Relaxed structures: Sc2TiZnN

A uniaxial stress strained Sc2TiZnN along [001]. Positive strain is tensile. The atoms and the rest of the lattice relaxed, so that the only stress is the imposed one.

Sc2TiZnN (P4/mmm), relaxed in r2SCAN (VASP):
{"group": "P4/mmm", "cell": {"a": 4.368, "c": 4.141}, "sites": [["N", "1b", 0, 0, 0.5], ["Sc", "2e", 0, 0.5, 0.5], ["Ti", "1a", 0, 0, 0], ["Zn", "1c", 0.5, 0.5, 0]]}

Sc2TiZnN (P4/mmm), relaxed in PBEsol (Quantum ESPRESSO):
{"group": "P4/mmm", "cell": {"a": 4.322, "c": 4.105}, "sites": [["N", "1b", 0, 0, 0.5], ["Sc", "2e", 0, 0.5, 0.5], ["Ti", "1a", 0, 0, 0], ["Zn", "1c", 0.5, 0.5, 0]]}

Sc2TiZnN (P4/mmm), relaxed in LDA (VASP):
{"group": "P4/mmm", "cell": {"a": 4.285, "c": 4.074}, "sites": [["N", "1b", 0, 0, 0.5], ["Sc", "2e", 0, 0.5, 0.5], ["Ti", "1a", 0, 0, 0], ["Zn", "1c", 0.5, 0.5, 0]]}

Sc2TiZnN (P4/mmm), relaxed in MS-B86bl (VASP):
{"group": "P4/mmm", "cell": {"a": 4.396, "c": 4.154}, "sites": [["N", "1b", 0, 0, 0.5], ["Sc", "2e", 0, 0.5, 0.5], ["Ti", "1a", 0, 0, 0], ["Zn", "1c", 0.5, 0.5, 0]]}

Sc2TiZnN (P4/mmm), -1.5% uniaxial strain along [001], relaxed in r2SCAN (VASP):
{"group": "P4/mmm", "cell": {"a": 4.382, "c": 4.079}, "sites": [["N", "1b", 0, 0, 0.5], ["Sc", "2e", 0, 0.5, 0.5], ["Ti", "1a", 0, 0, 0], ["Zn", "1c", 0.5, 0.5, 0]]}

Sc2TiZnN (P4/mmm), -1.5% uniaxial strain along [001], relaxed in PBEsol (Quantum ESPRESSO):
{"group": "P4/mmm", "cell": {"a": 4.336, "c": 4.043}, "sites": [["N", "1b", 0, 0, 0.5], ["Sc", "2e", 0, 0.5, 0.5], ["Ti", "1a", 0, 0, 0], ["Zn", "1c", 0.5, 0.5, 0]]}

Sc2TiZnN (P4/mmm), -1.5% uniaxial strain along [001], relaxed in LDA (VASP):
{"group": "P4/mmm", "cell": {"a": 4.299, "c": 4.013}, "sites": [["N", "1b", 0, 0, 0.5], ["Sc", "2e", 0, 0.5, 0.5], ["Ti", "1a", 0, 0, 0], ["Zn", "1c", 0.5, 0.5, 0]]}

Sc2TiZnN (P4/mmm), -1.5% uniaxial strain along [001], relaxed in MS-B86bl (VASP):
{"group": "P4/mmm", "cell": {"a": 4.412, "c": 4.092}, "sites": [["N", "1b", 0, 0, 0.5], ["Sc", "2e", 0, 0.5, 0.5], ["Ti", "1a", 0, 0, 0], ["Zn", "1c", 0.5, 0.5, 0]]}

Sc2TiZnN (P4/mmm), -3% uniaxial strain along [001], relaxed in r2SCAN (VASP):
{"group": "P4/mmm", "cell": {"a": 4.397, "c": 4.017}, "sites": [["N", "1b", 0, 0, 0.5], ["Sc", "2e", 0, 0.5, 0.5], ["Ti", "1a", 0, 0, 0], ["Zn", "1c", 0.5, 0.5, 0]]}

Sc2TiZnN (P4/mmm), -3% uniaxial strain along [001], relaxed in PBEsol (Quantum ESPRESSO):
{"group": "P4/mmm", "cell": {"a": 4.351, "c": 3.982}, "sites": [["N", "1b", 0, 0, 0.5], ["Sc", "2e", 0, 0.5, 0.5], ["Ti", "1a", 0, 0, 0], ["Zn", "1c", 0.5, 0.5, 0]]}

Sc2TiZnN (P4/mmm), -3% uniaxial strain along [001], relaxed in LDA (VASP):
{"group": "P4/mmm", "cell": {"a": 4.314, "c": 3.952}, "sites": [["N", "1b", 0, 0, 0.5], ["Sc", "2e", 0, 0.5, 0.5], ["Ti", "1a", 0, 0, 0], ["Zn", "1c", 0.5, 0.5, 0]]}

Sc2TiZnN (P4/mmm), -3% uniaxial strain along [001], relaxed in MS-B86bl (VASP):
{"group": "P4/mmm", "cell": {"a": 4.428, "c": 4.03}, "sites": [["N", "1b", 0, 0, 0.5], ["Sc", "2e", 0, 0.5, 0.5], ["Ti", "1a", 0, 0, 0], ["Zn", "1c", 0.5, 0.5, 0]]}

Sc2TiZnN (P4/mmm), -4.5% uniaxial strain along [001], relaxed in r2SCAN (VASP):
{"group": "P4/mmm", "cell": {"a": 4.415, "c": 3.955}, "sites": [["N", "1b", 0, 0, 0.5], ["Sc", "2e", 0, 0.5, 0.5], ["Ti", "1a", 0, 0, 0], ["Zn", "1c", 0.5, 0.5, 0]]}

Sc2TiZnN (P4/mmm), -4.5% uniaxial strain along [001], relaxed in PBEsol (Quantum ESPRESSO):
{"group": "P4/mmm", "cell": {"a": 4.369, "c": 3.92}, "sites": [["N", "1b", 0, 0, 0.5], ["Sc", "2e", 0, 0.5, 0.5], ["Ti", "1a", 0, 0, 0], ["Zn", "1c", 0.5, 0.5, 0]]}

Sc2TiZnN (P4/mmm), -4.5% uniaxial strain along [001], relaxed in LDA (VASP):
{"group": "P4/mmm", "cell": {"a": 4.332, "c": 3.891}, "sites": [["N", "1b", 0, 0, 0.5], ["Sc", "2e", 0, 0.5, 0.5], ["Ti", "1a", 0, 0, 0], ["Zn", "1c", 0.5, 0.5, 0]]}

Sc2TiZnN (P4/mmm), -4.5% uniaxial strain along [001], relaxed in MS-B86bl (VASP):
{"group": "P4/mmm", "cell": {"a": 4.448, "c": 3.967}, "sites": [["N", "1b", 0, 0, 0.5], ["Sc", "2e", 0, 0.5, 0.5], ["Ti", "1a", 0, 0, 0], ["Zn", "1c", 0.5, 0.5, 0]]}

Sc2TiZnN (P4/mmm), -4.5% uniaxial strain along [001], other dimensions held, relaxed in r2SCAN (VASP):
{"group": "P4/mmm", "cell": {"a": 4.368, "c": 3.955}, "sites": [["N", "1b", 0, 0, 0.5], ["Sc", "2e", 0, 0.5, 0.5], ["Ti", "1a", 0, 0, 0], ["Zn", "1c", 0.5, 0.5, 0]]}

Sc2TiZnN (P4/mmm), -4.5% uniaxial strain along [001], other dimensions held, relaxed in PBEsol (Quantum ESPRESSO):
{"group": "P4/mmm", "cell": {"a": 4.322, "c": 3.92}, "sites": [["N", "1b", 0, 0, 0.5], ["Sc", "2e", 0, 0.5, 0.5], ["Ti", "1a", 0, 0, 0], ["Zn", "1c", 0.5, 0.5, 0]]}

Sc2TiZnN (P4/mmm), -4.5% uniaxial strain along [001], other dimensions held, relaxed in LDA (VASP):
{"group": "P4/mmm", "cell": {"a": 4.285, "c": 3.891}, "sites": [["N", "1b", 0, 0, 0.5], ["Sc", "2e", 0, 0.5, 0.5], ["Ti", "1a", 0, 0, 0], ["Zn", "1c", 0.5, 0.5, 0]]}

Sc2TiZnN (P4/mmm), -4.5% uniaxial strain along [001], other dimensions held, relaxed in MS-B86bl (VASP):
{"group": "P4/mmm", "cell": {"a": 4.396, "c": 3.967}, "sites": [["N", "1b", 0, 0, 0.5], ["Sc", "2e", 0, 0.5, 0.5], ["Ti", "1a", 0, 0, 0], ["Zn", "1c", 0.5, 0.5, 0]]}
